Relaxed structures: WMoN2

Shear strain was applied to WMoN2 between [11-20] and [1-100]. The strain is the decrease of the right angle between them, in hundredths of a radian. Only the atoms relaxed in the strained cells.

WMoN2 (P3m1), +1.8% shear strain between [11-20] and [1-100], relaxed in PBE (Quantum ESPRESSO):
8
Lattice="1.4514 2.4882 0 1.4068 -2.4624 0 0 0 -11.5084" pbc="T T T"
W 2.857 0.026 -11.484
N 1.432 -0.812 -10.024
Mo 0.006 0 -8.613
N 1.432 -0.812 -7.229
Mo 2.857 0.026 -5.783
N 1.427 0.838 -4.25
W 2.853 0.026 -2.893
N 1.427 0.838 -1.512

WMoN2 (P3m1), +3.6% shear strain between [11-20] and [1-100], relaxed in PBE (Quantum ESPRESSO):
8
Lattice="1.4737 2.501 0 1.3846 -2.4496 0 0 0 -11.5084" pbc="T T T"
W 2.855 0.051 -11.484
N 1.435 -0.799 -10.024
Mo 0.013 0.001 -8.613
N 1.434 -0.799 -7.229
Mo 2.856 0.051 -5.782
N 1.425 0.851 -4.251
W 2.849 0.051 -2.894
N 1.425 0.85 -1.511

WMoN2 (P3m1), +5.4% shear strain between [11-20] and [1-100], relaxed in PBE (Quantum ESPRESSO):
8
Lattice="1.4959 2.5139 0 1.3623 -2.4367 0 0 0 -11.5084" pbc="T T T"
W 2.853 0.077 -11.484
N 1.439 -0.786 -10.025
Mo 0.019 0.003 -8.612
N 1.438 -0.786 -7.228
Mo 2.855 0.077 -5.782
N 1.422 0.863 -4.253
W 2.844 0.076 -2.894
N 1.422 0.863 -1.51
